Relaxed structures: BaCa2Ti3O9

Hydrostatic pressure was applied to BaCa2Ti3O9. The atoms and the lattice relaxed at each pressure.

BaCa2Ti3O9 (Cmmm), unstable to distortion according to a learned potential, relaxed in LDA (SIESTA):
{"group": "Cmmm", "cell": {"a": 5.468, "b": 16.323, "c": 3.855}, "sites": [["Ba", "2b", 0, 0.5, 0], ["Ca", "4i", 0, 0.1683, 0], ["O", "2a", 0, 0, 0], ["O", "4f", 0.25, 0.25, 0.5], ["O", "4i", 0, 0.3271, 0], ["O", "8q", 0.2439, 0.0863, 0.5], ["Ti", "2d", 0, 0, 0.5], ["Ti", "4j", 0, 0.331, 0.5]]}

BaCa2Ti3O9 (Cmmm), at 1.5 GPa, relaxed in r2SCAN (VASP):
{"group": "Cmmm", "cell": {"a": 5.523, "b": 16.495, "c": 3.893}, "sites": [["Ba", "2b", 0, 0.5, 0], ["Ca", "4i", 0, 0.1679, 0], ["O", "2a", 0, 0, 0], ["O", "4f", 0.25, 0.25, 0.5], ["O", "4i", 0, 0.3273, 0], ["O", "8q", 0.2439, 0.0863, 0.5], ["Ti", "2d", 0, 0, 0.5], ["Ti", "4j", 0, 0.3308, 0.5]]}

BaCa2Ti3O9 (Cmmm), at 1.5 GPa, relaxed in PBE (Quantum ESPRESSO):
{"group": "Cmmm", "cell": {"a": 5.559, "b": 16.596, "c": 3.92}, "sites": [["Ba", "2b", 0, 0.5, 0], ["Ca", "4i", 0, 0.1684, 0], ["O", "2a", 0, 0, 0], ["O", "4f", 0.25, 0.25, 0.5], ["O", "4i", 0, 0.3269, 0], ["O", "8q", 0.244, 0.0863, 0.5], ["Ti", "2d", 0, 0, 0.5], ["Ti", "4j", 0, 0.3308, 0.5]]}

BaCa2Ti3O9 (Cmmm), at 1.5 GPa, relaxed in LDA (SIESTA):
{"group": "Cmmm", "cell": {"a": 5.455, "b": 16.282, "c": 3.846}, "sites": [["Ba", "2b", 0, 0.5, 0], ["Ca", "4i", 0, 0.1684, 0], ["O", "2a", 0, 0, 0], ["O", "4f", 0.25, 0.25, 0.5], ["O", "4i", 0, 0.327, 0], ["O", "8q", 0.2438, 0.0864, 0.5], ["Ti", "2d", 0, 0, 0.5], ["Ti", "4j", 0, 0.331, 0.5]]}

BaCa2Ti3O9 (Cmmm), at 3 GPa, relaxed in r2SCAN (VASP):
{"group": "Cmmm", "cell": {"a": 5.509, "b": 16.453, "c": 3.883}, "sites": [["Ba", "2b", 0, 0.5, 0], ["Ca", "4i", 0, 0.168, 0], ["O", "2a", 0, 0, 0], ["O", "4f", 0.25, 0.25, 0.5], ["O", "4i", 0, 0.3273, 0], ["O", "8q", 0.2439, 0.0863, 0.5], ["Ti", "2d", 0, 0, 0.5], ["Ti", "4j", 0, 0.3309, 0.5]]}

BaCa2Ti3O9 (Cmmm), at 3 GPa, relaxed in PBE (Quantum ESPRESSO):
{"group": "Cmmm", "cell": {"a": 5.544, "b": 16.551, "c": 3.909}, "sites": [["Ba", "2b", 0, 0.5, 0], ["Ca", "4i", 0, 0.1683, 0], ["O", "2a", 0, 0, 0], ["O", "4f", 0.25, 0.25, 0.5], ["O", "4i", 0, 0.3269, 0], ["O", "8q", 0.2439, 0.0864, 0.5], ["Ti", "2d", 0, 0, 0.5], ["Ti", "4j", 0, 0.3308, 0.5]]}

BaCa2Ti3O9 (Cmmm), at 3 GPa, relaxed in LDA (SIESTA):
{"group": "Cmmm", "cell": {"a": 5.443, "b": 16.243, "c": 3.836}, "sites": [["Ba", "2b", 0, 0.5, 0], ["Ca", "4i", 0, 0.1683, 0], ["O", "2a", 0, 0, 0], ["O", "4f", 0.25, 0.25, 0.5], ["O", "4i", 0, 0.327, 0], ["O", "8q", 0.2437, 0.0864, 0.5], ["Ti", "2d", 0, 0, 0.5], ["Ti", "4j", 0, 0.331, 0.5]]}

BaCa2Ti3O9 (Cmmm), at 4.5 GPa, relaxed in r2SCAN (VASP):
{"group": "Cmmm", "cell": {"a": 5.496, "b": 16.412, "c": 3.874}, "sites": [["Ba", "2b", 0, 0.5, 0], ["Ca", "4i", 0, 0.1681, 0], ["O", "2a", 0, 0, 0], ["O", "4f", 0.25, 0.25, 0.5], ["O", "4i", 0, 0.3272, 0], ["O", "8q", 0.2438, 0.0864, 0.5], ["Ti", "2d", 0, 0, 0.5], ["Ti", "4j", 0, 0.3309, 0.5]]}

BaCa2Ti3O9 (Cmmm), at 4.5 GPa, relaxed in PBE (Quantum ESPRESSO):
{"group": "Cmmm", "cell": {"a": 5.53, "b": 16.506, "c": 3.898}, "sites": [["Ba", "2b", 0, 0.5, 0], ["Ca", "4i", 0, 0.1683, 0], ["O", "2a", 0, 0, 0], ["O", "4f", 0.25, 0.25, 0.5], ["O", "4i", 0, 0.3268, 0], ["O", "8q", 0.2438, 0.0864, 0.5], ["Ti", "2d", 0, 0, 0.5], ["Ti", "4j", 0, 0.3308, 0.5]]}

BaCa2Ti3O9 (Cmmm), at 4.5 GPa, relaxed in LDA (SIESTA):
{"group": "Cmmm", "cell": {"a": 5.431, "b": 16.206, "c": 3.828}, "sites": [["Ba", "2b", 0, 0.5, 0], ["Ca", "4i", 0, 0.1682, 0], ["O", "2a", 0, 0, 0], ["O", "4f", 0.25, 0.25, 0.5], ["O", "4i", 0, 0.327, 0], ["O", "8q", 0.2435, 0.0864, 0.5], ["Ti", "2d", 0, 0, 0.5], ["Ti", "4j", 0, 0.331, 0.5]]}

BaCa2Ti3O9 (Cmmm), at 6 GPa, relaxed in r2SCAN (VASP):
{"group": "Cmmm", "cell": {"a": 5.483, "b": 16.373, "c": 3.865}, "sites": [["Ba", "2b", 0, 0.5, 0], ["Ca", "4i", 0, 0.1681, 0], ["O", "2a", 0, 0, 0], ["O", "4f", 0.25, 0.25, 0.5], ["O", "4i", 0, 0.3272, 0], ["O", "8q", 0.2437, 0.0864, 0.5], ["Ti", "2d", 0, 0, 0.5], ["Ti", "4j", 0, 0.3309, 0.5]]}

BaCa2Ti3O9 (Cmmm), at 6 GPa, relaxed in PBE (Quantum ESPRESSO):
{"group": "Cmmm", "cell": {"a": 5.516, "b": 16.463, "c": 3.888}, "sites": [["Ba", "2b", 0, 0.5, 0], ["Ca", "4i", 0, 0.1683, 0], ["O", "2a", 0, 0, 0], ["O", "4f", 0.25, 0.25, 0.5], ["O", "4i", 0, 0.3268, 0], ["O", "8q", 0.2436, 0.0865, 0.5], ["Ti", "2d", 0, 0, 0.5], ["Ti", "4j", 0, 0.3308, 0.5]]}

BaCa2Ti3O9 (Cmmm), at 6 GPa, relaxed in LDA (SIESTA):
{"group": "Cmmm", "cell": {"a": 5.419, "b": 16.172, "c": 3.819}, "sites": [["Ba", "2b", 0, 0.5, 0], ["Ca", "4i", 0, 0.1682, 0], ["O", "2a", 0, 0, 0], ["O", "4f", 0.25, 0.25, 0.5], ["O", "4i", 0, 0.327, 0], ["O", "8q", 0.2434, 0.0865, 0.5], ["Ti", "2d", 0, 0, 0.5], ["Ti", "4j", 0, 0.331, 0.5]]}
